Monoclinic Sn2TiPtS4Te4 from first principles

This crystal was built from SnPtS2Te2 (Imm2; itself made from SnS2 by substitution) by replacing 50% of the Pt by Ti in an ordered pattern.

r2SCAN: meta-GGA DFT (VASP), gave the structure
HSE06: hybrid DFT (VASP), at the r2SCAN geometry
PBEsol: plane-wave DFT (GPAW), relaxed for itself

Computing times, on virtual CPUs of a shared Intel Xeon server
Method | k-points | One run
r2SCAN (VASP) | 6×6×6 | not given
r2SCAN (GPAW) | 6×6×6 | 11 min on 8 CPUs
PBEsol (GPAW) | 6×6×6 | 4.1 min on 8 CPUs
HSE06 (VASP) | 6×6×6 | not given
One run is the wall time to compute the 12-atom cell from scratch, at fixed geometry with those k-points, plus any analysis of its bands, orbitals and charges, which differs between methods. HSE06 (VASP) takes its exact exchange from every second k-point along each axis.

The formation energy's elemental references include the S8 molecule. HSE06 tends to make a metal's bands too wide and its moments too large, so a GGA is often nearer to measurement. The density of states is a broadened average over interpolated bands, and can be 20% or more from the value at the Fermi level itself.

Property | r2SCAN | HSE06 | PBEsol
Formation energy (eV/atom) | −0.506 | n/a | −0.456
Volume per atom (Å³) | 26.78 | n/a | 25.60
Density of states within 0.4 eV of E_F (states/eV per atom) | 0.28 | 0.19 | 0.33

It has no band gap in r2SCAN. It has none in HSE06 either.

At 0 K, the machine-learned potential PET-MAD-S 1.6 finds no imaginary vibration at the zone centre. Its r2SCAN energy of mixing from SnPtS2Te2 and SnTiS2Te2 in the Imm2 structure is +4 meV/atom.

data_Sn2TiPtS4Te4
_symmetry_space_group_name_H-M 'Cm'
_symmetry_Int_Tables_number 8
_cell_length_a 13.216
_cell_length_b 7.99
_cell_length_c 7.274
_cell_angle_alpha 90
_cell_angle_beta 123.21
_cell_angle_gamma 90
loop_
_atom_site_label
_atom_site_fract_x
_atom_site_fract_y
_atom_site_fract_z
S1 0.6018 0 0.8576
S2 0.616 0 0.3715
S3 0.3694 0.2278 0.8676
Sn1 0.1261 0.2679 0.6368
Te1 0.3675 0.2316 0.3665
Te2 0.1363 0 0.3653
Te3 0.1427 0 0.9272
Ti1 0.4012 0 0.0962
Pt1 0.3758 0 0.6403